Relaxed structures: La3Zn2

Films of La3Zn2 with (101) faces were cut to different thicknesses. Each has the bulk's composition, and bare surfaces. The in-plane lattice was held at the bulk's, and all atoms relaxed.

La3Zn2 (I4/mmm), relaxed in r2SCAN+rVV10:
{"group": "I4/mmm", "cell": {"a": 3.801, "c": 19.312}, "sites": [["La", "2a", 0, 0, 0], ["La", "4e", 0, 0, 0.182], ["Zn", "4e", 0, 0, 0.4053]]}

The (101) surface of La3Zn2 (I4/mmm), 3.7 Å film, relaxed in r2SCAN:
5
Lattice="3.82 0 0 -1.91 9.9972 0 0 0 15.9711" pbc="T T F"
La 1.91 4.851 6.613
Zn 1.91 1.848 7.798
La 1.91 9.256 7.986
Zn 0 6.666 8.173
La 0 3.663 9.358

The (101) surface of La3Zn2 (I4/mmm), 3.7 Å film, relaxed in PBEsol:
5
Lattice="3.7449 0 0 -1.8724 9.723 0 0 0 15.9711" pbc="T T F"
La 1.872 4.709 6.626
Zn 1.872 1.792 7.765
La 1.872 9.002 7.986
Zn 0 6.489 8.207
La 0 3.572 9.345

The (101) surface of La3Zn2 (I4/mmm), 3.7 Å film, relaxed in r2SCAN+rVV10:
5
Lattice="3.8007 0 0 -1.9004 9.84 0 0 0 15.9711" pbc="T T F"
La 1.9 4.769 6.598
Zn 1.9 1.823 7.801
La 1.9 9.11 7.986
Zn 0 6.557 8.17
La 0 3.612 9.373

The (101) surface of La3Zn2 (I4/mmm), 7.3 Å film, relaxed in r2SCAN:
10
Lattice="3.82 0 0 -1.91 9.9972 0 0 0 19.6459" pbc="T T F"
Zn 1.91 1.959 6.624
La 1.91 5.469 7.154
La 1.91 9.441 8.277
La 0 2.736 8.809
Zn 0 6.991 9.03
Zn 1.91 0.781 10.616
La 1.91 5.037 10.837
La 1.91 8.329 11.369
La 0 2.303 12.492
Zn 0 5.814 13.022

The (101) surface of La3Zn2 (I4/mmm), 7.3 Å film, relaxed in PBEsol (doubtful: this method may have relaxed the cell to another structure than the given one):
10
Lattice="3.7449 0 0 -1.8724 9.723 0 0 0 19.6459" pbc="T T F"
Zn 1.872 1.834 6.578
La 1.872 5.485 7.529
La 1.872 9.12 7.794
La 0 2.673 8.799
Zn 0 7.193 9.501
Zn 1.872 0.367 10.145
La 1.872 4.886 10.847
La 1.872 8.163 11.852
La 0 2.075 12.117
Zn 0 5.725 13.068

The (101) surface of La3Zn2 (I4/mmm), 7.3 Å film, relaxed in r2SCAN+rVV10:
10
Lattice="3.8007 0 0 -1.9004 9.84 0 0 0 19.6459" pbc="T T F"
Zn 1.9 1.892 6.626
La 1.9 5.384 7.128
La 1.9 9.285 8.301
La 0 2.711 8.798
Zn 0 6.834 9.044
Zn 1.9 0.816 10.602
La 1.9 4.939 10.848
La 1.9 8.206 11.345
La 0 2.266 12.518
Zn 0 5.758 13.02

The (101) surface of La3Zn2 (I4/mmm), 11.0 Å film, relaxed in r2SCAN+rVV10:
15
Lattice="3.8007 0 0 -1.9004 9.84 0 0 0 23.3208" pbc="T T F"
Zn 1.9 2.009 6.599
La 1.9 5.513 7.417
La 1.9 9.195 7.799
La 0 2.73 8.825
Zn 0 7.118 9.309
Zn 1.9 0.502 10.074
La 1.9 5.038 11.027
La 1.9 8.38 11.66
La 0 1.882 12.294
Zn 0 6.418 13.247
Zn 0 9.642 14.012
La 1.9 4.19 14.496
La 1.9 7.565 15.522
La 0 1.407 15.904
Zn 0 4.911 16.722
